Relaxed structures: LiGaSSe

Biaxial strain was applied to LiGaSSe in the (0001) plane. Positive strain is tensile. Indices refer to the conventional cell of the ordered crystal (P3m1). The atoms and the rest of the lattice relaxed, so that the only stress is the imposed one.

LiGaSSe (P3m1), unstable to distortion according to a learned potential, relaxed in PBE+D3(BJ) (GPAW):
{"group": "P3m1", "cell": {"a": 3.862, "c": 12.941}, "sites": [["Ga", "1b", "1/3", "2/3", 0.103], ["Ga", "1b", "1/3", "2/3", 0.912], ["Li", "1a", 0, 0, 0.3672], ["Li", "1a", 0, 0, 0.5569], ["S", "1a", 0, 0, 0.1799], ["S", "1c", "2/3", "1/3", 0.4392], ["Se", "1a", 0, 0, 0.8245], ["Se", "1c", "2/3", "1/3", 0.6174]]}

LiGaSSe (P3m1), -2% biaxial strain in the (0001) plane, relaxed in PBE+D3(BJ) (GPAW):
{"group": "P3m1", "cell": {"a": 3.785, "c": 13.056}, "sites": [["Ga", "1b", "1/3", "2/3", 0.1018], ["Ga", "1b", "1/3", "2/3", 0.9127], ["Li", "1a", 0, 0, 0.3669], ["Li", "1a", 0, 0, 0.5517], ["S", "1a", 0, 0, 0.1817], ["S", "1c", "2/3", "1/3", 0.4427], ["Se", "1a", 0, 0, 0.8225], ["Se", "1c", "2/3", "1/3", 0.62]]}

LiGaSSe (P3m1), -1% biaxial strain in the (0001) plane, relaxed in PBE+D3(BJ) (GPAW):
{"group": "P3m1", "cell": {"a": 3.823, "c": 12.998}, "sites": [["Ga", "1b", "1/3", "2/3", 0.1024], ["Ga", "1b", "1/3", "2/3", 0.9124], ["Li", "1a", 0, 0, 0.367], ["Li", "1a", 0, 0, 0.5541], ["S", "1a", 0, 0, 0.1808], ["S", "1c", "2/3", "1/3", 0.441], ["Se", "1a", 0, 0, 0.8235], ["Se", "1c", "2/3", "1/3", 0.6188]]}

LiGaSSe (P3m1), +1% biaxial strain in the (0001) plane, relaxed in PBE+D3(BJ) (GPAW):
{"group": "P3m1", "cell": {"a": 3.901, "c": 12.88}, "sites": [["Ga", "1b", "1/3", "2/3", 0.1035], ["Ga", "1b", "1/3", "2/3", 0.9116], ["Li", "1a", 0, 0, 0.3674], ["Li", "1a", 0, 0, 0.5602], ["S", "1a", 0, 0, 0.1789], ["S", "1c", "2/3", "1/3", 0.4372], ["Se", "1a", 0, 0, 0.8254], ["Se", "1c", "2/3", "1/3", 0.6159]]}

LiGaSSe (P3m1), +2% biaxial strain in the (0001) plane, relaxed in PBE+D3(BJ) (GPAW):
{"group": "P3m1", "cell": {"a": 3.939, "c": 12.81}, "sites": [["Ga", "1b", "1/3", "2/3", 0.104], ["Ga", "1b", "1/3", "2/3", 0.9109], ["Li", "1a", 0, 0, 0.3677], ["Li", "1a", 0, 0, 0.5647], ["S", "1a", 0, 0, 0.1778], ["S", "1c", "2/3", "1/3", 0.4347], ["Se", "1a", 0, 0, 0.8261], ["Se", "1c", "2/3", "1/3", 0.6141]]}

LiGaSSe (P3m1), +2% biaxial strain in the (0001) plane, other dimensions held, relaxed in PBE+D3(BJ) (GPAW):
{"group": "P3m1", "cell": {"a": 3.939, "c": 12.941}, "sites": [["Ga", "1b", "1/3", "2/3", 0.1041], ["Ga", "1b", "1/3", "2/3", 0.9124], ["Li", "1a", 0, 0, 0.3672], ["Li", "1a", 0, 0, 0.5628], ["S", "1a", 0, 0, 0.1777], ["S", "1c", "2/3", "1/3", 0.4351], ["Se", "1a", 0, 0, 0.828], ["Se", "1c", "2/3", "1/3", 0.6127]]}
